Relaxed structures: HfV2O7

In HfV2O7, one V atom in 8 was replaced by Re or Ir. All runs used one cell of 40 atoms, in which the atoms and the lattice relaxed.

HfV2O7 (Pa-3), relaxed in HSE06:
{"group": "Pa-3", "cell": {"a": 8.865}, "sites": [["Hf", "4a", 0, 0, 0], ["O", "4b", 0, 0, 0.5], ["O", "24d", 0.0635, 0.7058, 0.41], ["V", "8c", 0.1141, 0.6141, 0.8859]]}

Re substituting for V in HfV2O7 (Pa-3), 1 in 8, spin-polarized, relaxed in HSE06:
{"group": "R3", "cell": {"a": 12.644, "c": 15.31}, "sites": [["Hf", "3a", 0, 0, 0.002], ["Hf", "9b", 0.1701, 0.8296, 0.3319], ["O", "3a", 0, 0, 0.5008], ["O", "9b", 0.0015, 0.6483, 0.0596], ["O", "9b", 0.0094, 0.8695, 0.0787], ["O", "9b", 0.0244, 0.3426, 0.2712], ["O", "9b", 0.0282, 0.5861, 0.8793], ["O", "9b", 0.0595, 0.1555, 0.3494], ["O", "9b", 0.1148, 0.3717, 0.4519], ["O", "9b", 0.1399, 0.0096, 0.9254], ["O", "9b", 0.1435, 0.0913, 0.649], ["O", "9b", 0.1664, 0.8324, 0.8365], ["Re", "3a", 0, 0, 0.3807], ["V", "3a", 0, 0, 0.614], ["V", "9b", 0.0153, 0.2566, 0.8723], ["V", "9b", 0.0904, 0.6827, 0.7955]]}

Re substituting for V in HfV2O7 (Pa-3), 1 in 8, spin-polarized, relaxed in PBEsol:
{"group": "R3", "cell": {"a": 12.652, "c": 15.336}, "sites": [["Hf", "3a", 0, 0, 0.9999], ["Hf", "9b", 0.1701, 0.8284, 0.3326], ["O", "3a", 0, 0, 0.5011], ["O", "9b", 0.0001, 0.5002, 0.4999], ["O", "9b", 0.0081, 0.65, 0.0604], ["O", "9b", 0.0105, 0.8709, 0.0764], ["O", "9b", 0.0241, 0.3398, 0.2729], ["O", "9b", 0.0329, 0.587, 0.8814], ["O", "9b", 0.055, 0.1517, 0.3491], ["O", "9b", 0.1123, 0.3658, 0.4522], ["O", "9b", 0.1399, 0.0104, 0.9241], ["O", "9b", 0.1461, 0.0948, 0.6505], ["Re", "3a", 0, 0, 0.3838], ["V", "3a", 0, 0, 0.6168], ["V", "9b", 0.0153, 0.2578, 0.8717], ["V", "9b", 0.0907, 0.6816, 0.7949]]}

Re substituting for V in HfV2O7 (Pa-3), 1 in 8, spin-polarized, relaxed in r2SCAN:
{"group": "R3", "cell": {"a": 12.637, "c": 15.351}, "sites": [["Hf", "3a", 0, 0, 0.0004], ["Hf", "9b", 0.17, 0.8287, 0.3325], ["O", "3a", 0, 0, 0.5013], ["O", "9b", 0.0082, 0.6511, 0.0595], ["O", "9b", 0.0118, 0.8717, 0.0773], ["O", "9b", 0.0241, 0.3419, 0.2732], ["O", "9b", 0.0306, 0.5857, 0.8805], ["O", "9b", 0.0544, 0.1525, 0.3484], ["O", "9b", 0.1125, 0.3659, 0.4525], ["O", "9b", 0.1403, 0.0118, 0.9239], ["O", "9b", 0.1457, 0.0958, 0.6511], ["O", "9b", 0.1663, 0.8329, 0.834], ["Re", "3a", 0, 0, 0.3833], ["V", "3a", 0, 0, 0.6165], ["V", "9b", 0.0147, 0.2571, 0.8719], ["V", "9b", 0.0903, 0.6812, 0.795]]}

Re substituting for V in HfV2O7 (Pa-3), 1 in 8, spin-polarized, relaxed in r2SCAN+D3(BJ)-ATM:
{"group": "R3", "cell": {"a": 12.599, "c": 15.337}, "sites": [["Hf", "3a", 0, 0, 0.0004], ["Hf", "9b", 0.17, 0.8287, 0.3324], ["O", "3a", 0, 0, 0.5015], ["O", "9b", 0.0095, 0.6521, 0.059], ["O", "9b", 0.0131, 0.8726, 0.0777], ["O", "9b", 0.0247, 0.3434, 0.2734], ["O", "9b", 0.0296, 0.5849, 0.8803], ["O", "9b", 0.0529, 0.1524, 0.3478], ["O", "9b", 0.1126, 0.3652, 0.4525], ["O", "9b", 0.1407, 0.0131, 0.9237], ["O", "9b", 0.1453, 0.0977, 0.6518], ["O", "9b", 0.1663, 0.8329, 0.834], ["Re", "3a", 0, 0, 0.3832], ["V", "3a", 0, 0, 0.6168], ["V", "9b", 0.0142, 0.2569, 0.8718], ["V", "9b", 0.09, 0.6807, 0.7949]]}

Re substituting for V in HfV2O7 (Pa-3), 1 in 8, spin-polarized, relaxed in HISS:
{"group": "R3", "cell": {"a": 12.596, "c": 15.249}, "sites": [["Hf", "3a", 0, 0, 0.0026], ["Hf", "9b", 0.1702, 0.8295, 0.3318], ["O", "3a", 0, 0, 0.5002], ["O", "9b", 0.0002, 0.648, 0.0596], ["O", "9b", 0.0091, 0.8691, 0.0794], ["O", "9b", 0.0248, 0.344, 0.2707], ["O", "9b", 0.0272, 0.5859, 0.8789], ["O", "9b", 0.0602, 0.1565, 0.3493], ["O", "9b", 0.1156, 0.3736, 0.4518], ["O", "9b", 0.1402, 0.0095, 0.9259], ["O", "9b", 0.1423, 0.0913, 0.6485], ["O", "9b", 0.1664, 0.8323, 0.8374], ["Re", "3a", 0, 0, 0.3792], ["V", "3a", 0, 0, 0.6131], ["V", "9b", 0.0151, 0.2562, 0.8725], ["V", "9b", 0.0903, 0.6829, 0.7958]]}

Ir substituting for V in HfV2O7 (Pa-3), 1 in 8, relaxed in HSE06:
40
Lattice="8.8264 -0.1415 -0.01 -0.1415 8.8284 -0.0121 -0.009 -0.0111 8.9903" pbc="T T T"
O 4.442 -0.07 -0.004
Hf 0.022 0.038 0.038
O 8.748 4.306 0.047
O 6.88 7.878 0.53
O 6.118 3.584 0.656
O 8.162 1.704 0.764
O 4.77 6.144 0.854
V 5.286 7.737 1.019
V 7.731 3.297 1.051
O 3.338 3.636 1.626
O 0.625 8.394 1.887
O 8.018 3.671 2.648
O 5.112 8.231 2.604
Ir 3.247 3.276 3.31
V 0.864 7.881 3.465
O 0.31 6.319 3.678
O 4.072 1.735 3.777
O 2.482 7.981 3.844
O 1.739 3.884 4.101
Hf 8.684 4.337 4.513
Hf 4.313 8.708 4.482
O 0.147 0.123 4.562
O 4.172 4.066 4.779
O 6.776 5.026 4.863
O 6.315 0.494 5.136
O 4.722 6.786 5.113
O 8.174 2.51 5.351
V 5.227 5.228 5.455
V 7.875 0.878 5.574
O 3.633 0.389 6.343
O 0.482 5.101 6.405
O 5.248 4.995 7.147
O 8.12 0.428 7.166
V 3.446 0.912 7.928
V 0.894 5.426 7.987
O 3.94 2.505 8.074
O 2.517 5.079 8.278
O 0.547 7.024 8.321
O 1.856 0.793 8.434
Hf 4.39 4.381 8.821

Ir substituting for V in HfV2O7 (Pa-3), 1 in 8, relaxed in PBEsol:
40
Lattice="8.8296 -0.1577 -0.0036 -0.1577 8.831 -0.0064 -0.0025 -0.0052 9.0038" pbc="T T T"
Hf 0.017 0.036 0.04
O 8.723 4.281 0.049
O 6.878 7.841 0.531
O 6.082 3.568 0.686
O 8.141 1.666 0.78
O 4.738 6.117 0.894
V 5.269 7.723 1.028
V 7.711 3.274 1.071
O 3.314 3.589 1.617
O 0.619 8.418 1.884
O 5.108 8.25 2.619
O 8.015 3.652 2.677
Ir 3.251 3.278 3.322
V 0.863 7.892 3.471
O 0.287 6.322 3.677
O 4.101 1.733 3.773
O 2.497 7.974 3.846
O 1.737 3.941 4.076
Hf 8.681 4.338 4.528
Hf 4.314 8.707 4.491
O 0.179 0.135 4.581
O 4.148 4.043 4.822
O 6.776 5.007 4.874
O 6.326 0.486 5.138
O 4.717 6.793 5.119
O 8.201 2.519 5.373
V 5.218 5.222 5.483
V 7.895 0.872 5.592
O 3.64 0.398 6.326
O 0.483 5.114 6.404
O 8.123 0.419 7.201
O 5.252 5.005 7.19
V 3.451 0.909 7.931
V 0.886 5.428 8.006
O 3.947 2.515 8.092
O 2.521 5.069 8.311
O 0.54 7.039 8.35
O 1.847 0.792 8.437
Hf 4.386 4.379 8.849
O 4.282 8.733 8.979

Ir substituting for V in HfV2O7 (Pa-3), 1 in 8, relaxed in r2SCAN:
40
Lattice="8.8171 -0.1695 0.0066 -0.1694 8.8231 0.0016 0.0082 0.0031 8.9945" pbc="T T T"
Hf 0.02 0.037 0.038
O 8.711 4.271 0.069
O 6.863 7.79 0.533
O 6.068 3.559 0.72
O 8.108 1.65 0.783
O 4.703 6.104 0.919
V 5.256 7.702 1.039
V 7.697 3.257 1.088
O 3.285 3.599 1.628
O 0.617 8.438 1.894
O 5.119 8.233 2.628
O 8.011 3.613 2.695
Ir 3.236 3.271 3.331
V 0.855 7.893 3.472
O 0.257 6.33 3.658
O 4.085 1.717 3.756
O 2.491 7.936 3.834
O 1.737 3.944 4.111
Hf 8.66 4.332 4.539
Hf 4.297 8.69 4.494
O 0.209 0.163 4.582
O 4.148 4.008 4.85
O 6.751 5.015 4.855
O 6.325 0.474 5.132
O 4.68 6.77 5.139
O 8.173 2.522 5.411
V 5.207 5.21 5.495
V 7.887 0.869 5.598
O 3.623 0.389 6.321
O 0.461 5.151 6.401
O 8.105 0.396 7.2
O 5.283 5.004 7.202
V 3.457 0.914 7.922
V 0.895 5.437 7.998
O 3.981 2.511 8.064
O 2.529 5.057 8.268
O 1.853 0.839 8.434
O 0.584 7.05 8.357
Hf 4.387 4.374 8.852
O 4.275 8.726 8.982

Ir substituting for V in HfV2O7 (Pa-3), 1 in 8, relaxed in r2SCAN+D3(BJ)-ATM:
40
Lattice="8.7832 -0.187 0.0111 -0.1868 8.7947 0.009 0.0129 0.0108 8.9701" pbc="T T T"
Hf 0.019 0.036 0.036
O 8.664 4.238 0.082
O 6.826 7.712 0.53
O 8.041 1.616 0.778
O 6.025 3.539 0.764
O 4.645 6.066 0.948
V 5.219 7.656 1.042
V 7.655 3.223 1.104
O 3.238 3.578 1.625
O 0.612 8.454 1.9
O 5.103 8.205 2.625
O 7.99 3.553 2.711
Ir 3.206 3.26 3.329
V 0.841 7.879 3.466
O 0.207 6.329 3.627
O 4.045 1.695 3.731
O 2.478 7.867 3.815
O 1.735 3.981 4.118
Hf 8.616 4.319 4.54
Hf 4.267 8.652 4.482
O 0.251 0.193 4.583
O 6.705 4.995 4.825
O 4.127 3.964 4.859
O 6.314 0.469 5.096
O 4.638 6.737 5.143
O 8.148 2.518 5.438
V 5.175 5.181 5.495
V 7.868 0.861 5.588
O 3.603 0.38 6.293
O 0.43 5.184 6.389
O 8.06 0.362 7.183
O 5.288 4.988 7.201
V 3.448 0.909 7.893
O 3.998 2.495 8.032
V 0.889 5.428 7.984
O 2.519 5.019 8.222
O 1.843 0.869 8.402
O 0.615 7.039 8.371
Hf 4.369 4.353 8.836
O 4.24 8.682 8.959

Ir substituting for V in HfV2O7 (Pa-3), 1 in 8, relaxed in HISS:
40
Lattice="8.7967 -0.1352 -0.0104 -0.1351 8.7995 -0.0145 -0.0095 -0.0136 8.9524" pbc="T T T"
O 4.427 -0.062 0.003
Hf 0.023 0.038 0.038
O 8.722 4.3 0.045
O 6.859 7.864 0.531
O 6.107 3.575 0.648
O 8.141 1.712 0.762
O 4.767 6.133 0.838
V 7.709 3.294 1.044
V 5.274 7.717 1.013
O 3.341 3.636 1.616
O 0.629 8.361 1.882
O 7.991 3.667 2.631
O 5.097 8.197 2.591
Ir 3.236 3.261 3.289
V 0.866 7.851 3.45
O 0.323 6.297 3.664
O 4.046 1.73 3.766
O 2.474 7.956 3.828
O 1.733 3.846 4.082
O 0.14 0.118 4.541
Hf 8.659 4.324 4.493
Hf 4.303 8.679 4.464
O 4.171 4.076 4.723
O 6.76 5.02 4.849
O 6.294 0.5 5.115
O 4.718 6.768 5.103
O 8.143 2.5 5.326
V 5.216 5.216 5.428
V 7.846 0.879 5.549
O 3.619 0.384 6.325
O 0.488 5.079 6.38
O 8.092 0.433 7.132
O 5.223 4.967 7.105
V 3.432 0.909 7.897
O 3.923 2.492 8.037
V 0.893 5.408 7.952
O 2.505 5.067 8.243
O 0.546 6.996 8.279
O 1.853 0.788 8.402
Hf 4.372 4.362 8.788
